Crystal record: RbLiTa2O6 (R3m)

This crystal was built from KLiNb2O6 (R3; itself made from LiTaO3 by substitution) by replacing Nb by Ta, then replacing K by Rb.

The geometry is from PBEsol (VASP, 520 eV cutoff) under symmetry constraints. Single-point runs followed with the hybrid HSE06@PBE (GPAW). Values from the machine-learned potential SevenNet-l3i5 follow a separate relaxation.

Computing times, on virtual CPUs of a shared server
Method | k-points | One run
PBEsol (VASP) | 6×6×6 | not given
HSE06@PBE (GPAW) | 3×3×3 | 3.6 min on 2 CPUs
SevenNet-l3i5 | n/a | 1.2 s on 1 CPU
One run is the wall time to compute the 10-atom cell from scratch, at fixed geometry with those k-points, plus any analysis of its bands, orbitals and charges, which differs between methods.

The crystal is trigonal (R3m). Its primitive cell in POSCAR format:
RbLiTa2O6
1.0
2.8082 -1.6213 -4.6679
-2.8082 -1.6213 -4.6679
0 3.2426 -4.6679
Li O Rb Ta
1 6 1 2
Direct
0.1953 0.1953 0.1953
0.2598 0.2598 0.7753
0.2607 0.7593 0.7594
0.7594 0.2607 0.7593
0.7593 0.7594 0.2607
0.2598 0.7753 0.2598
0.7753 0.2598 0.2598
0.7539 0.7539 0.7539
0.9982 0.9982 0.9982
0.502 0.502 0.502

Property | Method and value
Band gap (eV) | PBEsol gives 2.54, HSE06@PBE gives 4.38
Formation energy (eV/atom) | PBEsol gives −2.678, SevenNet-l3i5 gives −2.585
Volume per atom (Å³) | PBEsol gives 12.75, SevenNet-l3i5 gives 13.19
Harmonic-mean electron mass (m_e) | PBEsol gives 0.579
Harmonic-mean hole mass (m_e) | PBEsol gives 1.53

In PBEsol the gap is direct; the valence edge is mainly O p; the conduction edge is mainly Ta d.

At 0 K, SevenNet-l3i5 finds it unstable against strain.